Relaxed structures: In2SnS

A uniaxial stress strained In2SnS along [110]. Positive strain is tensile. Indices refer to the conventional cell of the ordered crystal (I-42d). The atoms and the rest of the lattice relaxed, so that the only stress is the imposed one.

In2SnS (I-42d), relaxed in PBEsol+D3 (GPAW):
{"group": "I-42d", "cell": {"a": 6.135, "c": 12.59}, "sites": [["In", "8d", 0.2312, 0.75, 0.625], ["S", "4b", 0, 0, 0.5], ["Sn", "4a", 0, 0, 0]]}

In2SnS (I-42d), relaxed in mBEEF (VASP):
{"group": "I-42d", "cell": {"a": 6.25, "c": 12.847}, "sites": [["In", "8d", 0.2364, 0.75, 0.625], ["S", "4b", 0, 0, 0.5], ["Sn", "4a", 0, 0, 0]]}

In2SnS (I-42d), relaxed in HSE06 (our DFT code):
{"group": "I-42d", "cell": {"a": 6.228, "c": 12.779}, "sites": [["In", "8d", 0.234, 0.75, 0.625], ["S", "4b", 0, 0, 0.5], ["Sn", "4a", 0, 0, 0]]}

In2SnS (I-42d), +0.75% uniaxial strain along [110], relaxed in r2SCAN (our DFT code):
{"group": "Fdd2", "cell": {"a": 8.815, "b": 8.882, "c": 12.734}, "sites": [["In", "16b", 0.0082, 0.2418, 0.8747], ["S", "8a", 0, 0, 0.7502], ["Sn", "8a", 0, 0, 0.2504]]}

In2SnS (I-42d), +0.75% uniaxial strain along [110], relaxed in PBEsol (our DFT code):
{"group": "Fdd2", "cell": {"a": 8.78, "b": 8.845, "c": 12.613}, "sites": [["In", "16b", 0.0092, 0.2407, 0.8747], ["S", "8a", 0, 0, 0.7503], ["Sn", "8a", 0, 0, 0.2504]]}

In2SnS (I-42d), +0.75% uniaxial strain along [110], relaxed in mBEEF (VASP):
{"group": "Fdd2", "cell": {"a": 8.837, "b": 8.905, "c": 12.793}, "sites": [["In", "16b", 0.0068, 0.2431, 0.8747], ["S", "8a", 0, 0, 0.75], ["Sn", "8a", 0, 0, 0.2505]]}

In2SnS (I-42d), +0.75% uniaxial strain along [110], relaxed in HSE06 (our DFT code):
{"group": "Fdd2", "cell": {"a": 8.801, "b": 8.873, "c": 12.725}, "sites": [["In", "16b", 0.0079, 0.2422, 0.8747], ["S", "8a", 0, 0, 0.7504], ["Sn", "8a", 0, 0, 0.2503]]}

In2SnS (I-42d), +1.5% uniaxial strain along [110], relaxed in r2SCAN (our DFT code):
{"group": "Fdd2", "cell": {"a": 8.816, "b": 8.948, "c": 12.679}, "sites": [["In", "16b", 0.0081, 0.2418, 0.8744], ["S", "8a", 0, 0, 0.7505], ["Sn", "8a", 0, 0, 0.2508]]}

In2SnS (I-42d), +1.5% uniaxial strain along [110], relaxed in PBEsol (our DFT code):
{"group": "Fdd2", "cell": {"a": 8.78, "b": 8.911, "c": 12.554}, "sites": [["In", "16b", 0.0092, 0.2407, 0.8743], ["S", "8a", 0, 0, 0.7506], ["Sn", "8a", 0, 0, 0.2508]]}

In2SnS (I-42d), +1.5% uniaxial strain along [110], relaxed in mBEEF (VASP):
{"group": "Fdd2", "cell": {"a": 8.836, "b": 8.971, "c": 12.734}, "sites": [["In", "16b", 0.0068, 0.2431, 0.8744], ["S", "8a", 0, 0, 0.7502], ["Sn", "8a", 0, 0, 0.2509]]}

In2SnS (I-42d), +1.5% uniaxial strain along [110], relaxed in HSE06 (our DFT code):
{"group": "Fdd2", "cell": {"a": 8.798, "b": 8.939, "c": 12.669}, "sites": [["In", "16b", 0.0079, 0.2425, 0.8744], ["S", "8a", 0, 0, 0.7507], ["Sn", "8a", 0, 0, 0.2506]]}

In2SnS (I-42d), +2.25% uniaxial strain along [110], relaxed in r2SCAN (our DFT code):
{"group": "Fdd2", "cell": {"a": 8.817, "b": 9.014, "c": 12.623}, "sites": [["In", "16b", 0.0081, 0.2418, 0.8741], ["S", "8a", 0, 0, 0.7507], ["Sn", "8a", 0, 0, 0.2511]]}

In2SnS (I-42d), +2.25% uniaxial strain along [110], relaxed in PBEsol (our DFT code):
{"group": "Fdd2", "cell": {"a": 8.781, "b": 8.977, "c": 12.494}, "sites": [["In", "16b", 0.0091, 0.2408, 0.874], ["S", "8a", 0, 0, 0.7508], ["Sn", "8a", 0, 0, 0.2512]]}

In2SnS (I-42d), +2.25% uniaxial strain along [110], relaxed in PBEsol+D3 (GPAW):
{"group": "Fdd2", "cell": {"a": 8.681, "b": 8.87, "c": 12.404}, "sites": [["In", "16b", 0.0092, 0.2407, 0.874], ["S", "8a", 0, 0, 0.7509], ["Sn", "8a", 0, 0, 0.2512]]}

In2SnS (I-42d), +2.25% uniaxial strain along [110], relaxed in mBEEF (VASP):
{"group": "Fdd2", "cell": {"a": 8.837, "b": 9.037, "c": 12.67}, "sites": [["In", "16b", 0.007, 0.2432, 0.8741], ["S", "8a", 0, 0, 0.7506], ["Sn", "8a", 0, 0, 0.2511]]}

In2SnS (I-42d), +2.25% uniaxial strain along [110], relaxed in HSE06 (our DFT code):
{"group": "Fdd2", "cell": {"a": 8.798, "b": 9.006, "c": 12.614}, "sites": [["In", "16b", 0.0079, 0.2426, 0.8741], ["S", "8a", 0, 0, 0.7509], ["Sn", "8a", 0, 0, 0.2509]]}

In2SnS (I-42d), +2.25% uniaxial strain along [110], other dimensions held, relaxed in r2SCAN (our DFT code):
{"group": "Fdd2", "cell": {"a": 8.816, "b": 9.014, "c": 12.79}, "sites": [["In", "16b", 0.008, 0.242, 0.8741], ["S", "8a", 0, 0, 0.7507], ["Sn", "8a", 0, 0, 0.2511]]}

In2SnS (I-42d), +2.25% uniaxial strain along [110], other dimensions held, relaxed in PBEsol (our DFT code):
{"group": "Fdd2", "cell": {"a": 8.779, "b": 8.977, "c": 12.671}, "sites": [["In", "16b", 0.009, 0.2409, 0.874], ["S", "8a", 0, 0, 0.7508], ["Sn", "8a", 0, 0, 0.2511]]}

In2SnS (I-42d), +2.25% uniaxial strain along [110], other dimensions held, relaxed in mBEEF (VASP):
{"group": "Fdd2", "cell": {"a": 8.838, "b": 9.037, "c": 12.847}, "sites": [["In", "16b", 0.0063, 0.2429, 0.8742], ["S", "8a", 0, 0, 0.75], ["Sn", "8a", 0, 0, 0.2516]]}

In2SnS (I-42d), +2.25% uniaxial strain along [110], other dimensions held, relaxed in HSE06 (our DFT code):
{"group": "Fdd2", "cell": {"a": 8.807, "b": 9.006, "c": 12.778}, "sites": [["In", "16b", 0.0075, 0.2427, 0.8742], ["S", "8a", 0, 0, 0.7506], ["Sn", "8a", 0, 0, 0.251]]}
